Relaxed structures: Hf3VC2As2

One point defect at a time was put into Hf3VC2As2: As vacancy (next to 6 Hf); V-on-Hf antisite (site 2 of 3); Hf vacancy (site 3 of 3). The perfect cell has 32 atoms. Its lattice was held, and the atoms relaxed.

Hf3VC2As2 (P3m1), relaxed in r2SCAN:
{"group": "P3m1", "cell": {"a": 3.358, "c": 12.1}, "sites": [["As", "1a", 0, 0, 0.3168], ["As", "1b", "1/3", "2/3", 0.8396], ["C", "1c", "2/3", "1/3", 0.0967], ["C", "1c", "2/3", "1/3", 0.5806], ["Hf", "1a", 0, 0, 0.6834], ["Hf", "1a", 0, 0, 0.9976], ["Hf", "1b", "1/3", "2/3", 0.4771], ["V", "1b", "1/3", "2/3", 0.1809]]}

Hf3VC2As2 (P3m1), relaxed in PBEsol:
{"group": "P3m1", "cell": {"a": 3.303, "c": 12.197}, "sites": [["As", "1a", 0, 0, 0.6837], ["As", "1b", "1/3", "2/3", 0.1605], ["C", "1c", "2/3", "1/3", 0.4204], ["C", "1c", "2/3", "1/3", 0.9006], ["Hf", "1a", 0, 0, 0.0002], ["Hf", "1a", 0, 0, 0.3192], ["Hf", "1b", "1/3", "2/3", 0.5228], ["V", "1b", "1/3", "2/3", 0.8199]]}

A neutral As vacancy (next to 6 Hf) in Hf3VC2As2 (P3m1), 32-atom cell, relaxed in r2SCAN:
{"group": "P3m1", "cell": {"a": 6.715, "c": 12.1}, "sites": [["As", "1b", "1/3", "2/3", 0.6835], ["As", "3d", 0.3325, 0.1662, 0.6835], ["As", "3d", 0.5009, 0.0019, 0.1603], ["C", "1c", "2/3", "1/3", 0.4148], ["C", "1c", "2/3", "1/3", 0.9077], ["C", "3d", 0.1674, 0.3347, 0.9048], ["C", "3d", 0.1679, 0.3359, 0.4184], ["Hf", "1a", 0, 0, 0.5206], ["Hf", "1b", "1/3", "2/3", 0.0037], ["Hf", "1b", "1/3", "2/3", 0.316], ["Hf", "3d", 0.331, 0.1655, 0.316], ["Hf", "3d", 0.334, 0.167, 0.0024], ["Hf", "3d", 0.5002, 0.0004, 0.5221], ["V", "1a", 0, 0, 0.8219], ["V", "3d", 0.5003, 0.0007, 0.8194]]}

A neutral As vacancy (next to 6 Hf) in Hf3VC2As2 (P3m1), 32-atom cell, relaxed in PBEsol:
{"group": "P3m1", "cell": {"a": 6.606, "c": 12.197}, "sites": [["As", "1b", "1/3", "2/3", 0.6843], ["As", "3d", 0.3325, 0.1662, 0.684], ["As", "3d", 0.501, 0.002, 0.1603], ["C", "1c", "2/3", "1/3", 0.4157], ["C", "1c", "2/3", "1/3", 0.9056], ["C", "3d", 0.1672, 0.3343, 0.9024], ["C", "3d", 0.1676, 0.3352, 0.419], ["Hf", "1a", 0, 0, 0.521], ["Hf", "1b", "1/3", "2/3", 0.0012], ["Hf", "1b", "1/3", "2/3", 0.3186], ["Hf", "3d", 0.3305, 0.1652, 0.3178], ["Hf", "3d", 0.3323, 0.1661, 0.0014], ["Hf", "3d", 0.5002, 0.0004, 0.5218], ["V", "1a", 0, 0, 0.8218], ["V", "3d", 0.501, 0.002, 0.8202]]}

A neutral V-on-Hf antisite (site 2 of 3) in Hf3VC2As2 (P3m1), 32-atom cell, relaxed in r2SCAN:
{"group": "P3m1", "cell": {"a": 6.715, "c": 12.1}, "sites": [["As", "1a", 0, 0, 0.1616], ["As", "1b", "1/3", "2/3", 0.6827], ["As", "3d", 0.0143, 0.5072, 0.1654], ["As", "3d", 0.3331, 0.1666, 0.682], ["C", "1c", "2/3", "1/3", 0.4181], ["C", "1c", "2/3", "1/3", 0.9055], ["C", "3d", 0.1652, 0.3305, 0.9034], ["C", "3d", 0.1695, 0.339, 0.4163], ["Hf", "1a", 0, 0, 0.5188], ["Hf", "1b", "1/3", "2/3", 0.9993], ["Hf", "3d", 0.0035, 0.5018, 0.5199], ["Hf", "3d", 0.3332, 0.1666, 0.0046], ["Hf", "3d", 0.3343, 0.1672, 0.3153], ["V", "1a", 0, 0, 0.8196], ["V", "1b", "1/3", "2/3", 0.3253], ["V", "3d", 0.5019, 0.0038, 0.8192]]}

A neutral V-on-Hf antisite (site 2 of 3) in Hf3VC2As2 (P3m1), 32-atom cell, relaxed in PBEsol:
{"group": "P3m1", "cell": {"a": 6.606, "c": 12.197}, "sites": [["As", "1a", 0, 0, 0.6834], ["As", "1c", "2/3", "1/3", 0.1619], ["As", "3d", 0.1579, 0.3158, 0.1654], ["As", "3d", 0.5004, 0.0007, 0.6826], ["C", "1b", "1/3", "2/3", 0.4193], ["C", "1b", "1/3", "2/3", 0.9029], ["C", "3d", 0.3265, 0.1632, 0.4162], ["C", "3d", 0.3363, 0.1682, 0.9012], ["Hf", "1a", 0, 0, 0.9973], ["Hf", "1c", "2/3", "1/3", 0.5183], ["Hf", "3d", 0.001, 0.5005, 0.3173], ["Hf", "3d", 0.1653, 0.3305, 0.5199], ["Hf", "3d", 0.5001, 0.0002, 0.0033], ["V", "1a", 0, 0, 0.3289], ["V", "1c", "2/3", "1/3", 0.8203], ["V", "3d", 0.1685, 0.3371, 0.8199]]}

A neutral Hf vacancy (site 3 of 3) in Hf3VC2As2 (P3m1), 32-atom cell, relaxed in r2SCAN:
{"group": "P3m1", "cell": {"a": 6.715, "c": 12.1}, "sites": [["As", "1a", 0, 0, 0.1631], ["As", "1b", "1/3", "2/3", 0.6822], ["As", "3d", 0.3246, 0.1623, 0.6824], ["As", "3d", 0.5035, 0.007, 0.161], ["C", "1c", "2/3", "1/3", 0.4236], ["C", "1c", "2/3", "1/3", 0.9037], ["C", "3d", 0.1675, 0.335, 0.9028], ["C", "3d", 0.1753, 0.3506, 0.4144], ["Hf", "1b", "1/3", "2/3", 0.0018], ["Hf", "1b", "1/3", "2/3", 0.3121], ["Hf", "3d", 0.0045, 0.5023, 0.5226], ["Hf", "3d", 0.3257, 0.1629, 0.3231], ["Hf", "3d", 0.3327, 0.1664, 0.0019], ["V", "1a", 0, 0, 0.8195], ["V", "3d", 0.5047, 0.0095, 0.8186]]}

A neutral Hf vacancy (site 3 of 3) in Hf3VC2As2 (P3m1), 32-atom cell, relaxed in PBEsol:
{"group": "P3m1", "cell": {"a": 6.606, "c": 12.197}, "sites": [["As", "1a", 0, 0, 0.1625], ["As", "1b", "1/3", "2/3", 0.6827], ["As", "3d", 0.3223, 0.1611, 0.6821], ["As", "3d", 0.5033, 0.0067, 0.1612], ["C", "1c", "2/3", "1/3", 0.4238], ["C", "1c", "2/3", "1/3", 0.9016], ["C", "3d", 0.1678, 0.3355, 0.9004], ["C", "3d", 0.1741, 0.3483, 0.4162], ["Hf", "1b", "1/3", "2/3", 0.0005], ["Hf", "1b", "1/3", "2/3", 0.3143], ["Hf", "3d", 0.0037, 0.5019, 0.5224], ["Hf", "3d", 0.3265, 0.1633, 0.3245], ["Hf", "3d", 0.3327, 0.1664, 0.0002], ["V", "1a", 0, 0, 0.8208], ["V", "3d", 0.5035, 0.007, 0.8197]]}
